Ba3SnN (Pm-3m)

The starting structure is a calculated one from the Alexandria database (agm002541625).

How was it computed?
r2SCAN: meta-GGA DFT (our DFT code), gave the structure
PBEsol: plane-wave DFT (our DFT code), relaxed for itself

Computing times, on virtual CPUs of a shared AMD EPYC server
Method | k-points | One run
r2SCAN (our DFT code) | 6×6×6 | 26 s on 1 CPU
r2SCAN (VASP) | 6×6×6 | not given
PBEsol (our DFT code) | 6×6×6 | 15 s on 1 CPU
LAK (VASP) | 6×6×6 | not given
HSE06 (our DFT code) | 5×5×5 | 33 s on 2 CPUs
HISS (our DFT code) | 5×5×5 | 43 s on 2 CPUs
One run is the wall time to compute the 5-atom cell from scratch, at fixed geometry with those k-points, plus any analysis of its bands, orbitals and charges, which differs between methods.

The plasma energy is the unscreened one, from the bands' slopes on the Fermi surface, which was sampled on a fine grid of its own, and not on the k-mesh. It is not the plasmon's energy, which is shifted by transitions between bands. Among metals that have been measured, Drude fits to optical data mostly come within 10% of such values for simple and noble metals. They are up to about 40% lower for transition metals and their compounds, and lower still for strongly correlated ones. The product ρλ of resistivity and mean free path follows from the Fermi surface alone, which was sampled on a fine grid of its own, and not on the k-mesh. It assumes one mean free path λ for all electrons, and gives neither ρ nor λ by itself. The smaller it is, the less resistivity a thin film's or wire's surfaces add. As a guide to real films it is rough: among metals that have been measured, fits to resistivity against thickness match it for some, and are larger for most, at times tenfold.

Where are the atoms?
Cubic, Pm-3m (No. 221), with a = 5.535 Å
N 1b (1/2, 1/2, 1/2)
Sn 1a (0, 0, 0)
Ba 3c (0, 1/2, 1/2)

What does the calculation predict?
Property | r2SCAN | PBEsol
Formation energy (eV/atom) | −0.678 | −0.599
Volume per atom (Å³) | 33.91 | 32.33
Drude plasma energy (mean over directions), in eV | 2.79 | 3.01
Resistivity times mean free path, ρλ (mean over directions), in 10⁻¹⁶ Ω m² | 16.8 | 15.6

It has no band gap in r2SCAN, and the states at the Fermi level are mainly Sn p and N p. It has none in HSE06 or HISS either. VdW-DF2 in the program VASP disagrees on the volume per atom, giving 36.50 Å³.

What is known of its stability?
At 0 K, PBEsol finds it unstable, with imaginary vibration at the zone centre (down to 86i cm⁻¹), though vdW-DF2 in the program VASP finds no imaginary vibration at the zone centre.